Computed properties of LaScAl4 (F-43m)

This crystal was modelled from LaAl2 (Fd-3m) by making a 1 + 1 superlattice of La and Sc (001) planes.

How was it computed?
The geometry is from r2SCAN (VASP, 450 eV cutoff) under symmetry constraints. Values from PBEsol (VASP) and the machine-learned potential SevenNet-0 follow a separate relaxation.

Computing times, on virtual CPUs of a shared Intel Xeon server
Method | k-points | One run
r2SCAN (VASP) | 9×9×9 | not given
r2SCAN (GPAW) | 9×9×9 | 2 min on 2 CPUs
PBEsol (VASP) | 9×9×9 | not given
rSCAN (GPAW) | 9×9×9 | 81 s on 4 CPUs
SevenNet-0 | n/a | under 1 s on 1 CPU
One run is the wall time to compute the 6-atom cell from scratch, at fixed geometry with those k-points, plus any analysis of its bands, orbitals and charges, which differs between methods.

The density of states is a broadened average over interpolated bands, and can be 20% or more from the value at the Fermi level itself.

Where are the atoms?
The crystal is cubic (F-43m). Its primitive cell in JSON:
{"lattice_angstrom": [[5.5688, 0.0, 0.0], [0.0, 5.5688, 0.0], [-2.7844, 2.7844, 3.9377]], "species": ["Al", "Al", "Al", "Al", "Sc", "La"], "fractional": [[0.8748, 0.8748, 0.2505], [0.8748, 0.3758, 0.7495], [0.8748, 0.8748, 0.7495], [0.3758, 0.8748, 0.2505], [0.5, 0.5, 0.0], [0.25, 0.25, 0.5]]}

What does the calculation predict?
Property | Method and value
Formation energy (eV/atom) | r2SCAN gives −0.476, PBEsol gives −0.443, SevenNet-0 gives −0.494
Volume per atom (Å³) | r2SCAN gives 20.35, PBEsol gives 20.00, SevenNet-0 gives 20.49
Bulk modulus (GPa) | r2SCAN gives 78, PBEsol gives 78, SevenNet-0 gives 78
Density of states within 0.4 eV of E_F (states/eV per atom) | r2SCAN gives 0.57, PBEsol gives 0.62
Shear modulus (GPa) | r2SCAN gives 45, PBEsol gives 44, SevenNet-0 gives 24
Debye temperature from elasticity (K) | r2SCAN gives 408, PBEsol gives 403, SevenNet-0 gives 303

It has no band gap in r2SCAN.

What is known of its stability?
At 0 K, local-orbital PBEsol in the program CP2K finds no imaginary vibration at the zone centre.